Hexagonal ZrIr3Si2 from first principles

ZrIr3Si2 was derived from ZrCo3Si2 (P6/mmm) by replacing Co by Ni, then replacing Ni by Ir.

Method
The geometry is from r2SCAN (our DFT code, 500 eV cutoff) under symmetry constraints. Values from the hybrid HSE06 (our DFT code), PBEsol (our DFT code) and the machine-learned potential SevenNet-0 follow a separate relaxation.

Computing times, on virtual CPUs of a shared AMD EPYC server
Method | k-points | One run
r2SCAN (our DFT code) | 9×9×11 | 39 s on 1 CPU
r2SCAN (VASP) | 9×9×11 | not given
PBEsol (our DFT code) | 9×9×11 | 28 s on 1 CPU
r2SCAN+SOC (VASP) | 9×9×11 | not given
MS-PBEl (VASP) | 9×9×11 | not given
r2SCAN+rVV10 (our DFT code) | 9×9×11 | 2.4 min on 1 CPU
HSE03 (our DFT code) | 7×7×9 | 44 s on 4 CPUs
HSE06 (our DFT code) | 7×7×9 | 42 s on 4 CPUs
RPA@PBEsol (VASP) | n/a | not given
SevenNet-0 | n/a | under 1 s on 1 CPU
One run is the wall time to compute the 6-atom cell from scratch, at fixed geometry with those k-points, plus any analysis of its bands, orbitals and charges, which differs between methods. The RPA's time for a cell covers about twenty starts of its program, on the primitive cell and several k-meshes, which count as one run.

A machine-learned potential finds that this structure, once disturbed, distorts and gains at least 114 meV per atom. HSE06 tends to make a metal's bands too wide and its moments too large, so a GGA is often nearer to measurement. The density of states is a broadened average over interpolated bands, and can be 20% or more from the value at the Fermi level itself.

Structure
The crystal is hexagonal (P6/mmm). Its primitive cell in fractional coordinates:
a, b, c = 5.425, 5.425, 3.665 Å; α, β, γ = 90°, 90°, 120°
Si 0.3333 0.6667 0
Si 0.6667 0.3333 0
Ir 0.5 0 0.5
Ir 0.5 0.5 0.5
Ir 0 0.5 0.5
Zr 0 0 0

Properties
Property | r2SCAN | HSE06 | PBEsol | SevenNet-0
Formation energy (eV/atom) | −0.748 | −0.867 | −0.715 | −0.761
Volume per atom (Å³) | 15.57 | 15.42 | 15.41 | 15.75
Bulk modulus (GPa) | n/a | 255 | 248 | 246
Density of states at E_F (states/eV per atom) | 0.55 | 0.41 | 0.63 | n/a
Shear modulus (GPa) | n/a | 129 | 125 | 64
Debye temperature from elasticity (K) | n/a | 420 | 413 | 301
Highest phonon at Γ (cm⁻¹) | 494 | 498 | 497 | 419

It has no band gap in r2SCAN, and the states at the Fermi level are mainly Zr d and Ir d. It has none in HSE03 or HSE06 either.

Stability
At 0 K, r2SCAN finds it unstable, with imaginary vibration at the zone centre (down to 90i cm⁻¹). The RPA's numerical error is about 5 meV per atom in a crystal with a clear gap and 15 in one without, or at times three times that, so it doesn't resolve smaller differences. In RPA@PBEsol (VASP), at the r2SCAN geometry and so with some strain energy, this crystal's formation energy from the elements is −0.660 eV/atom.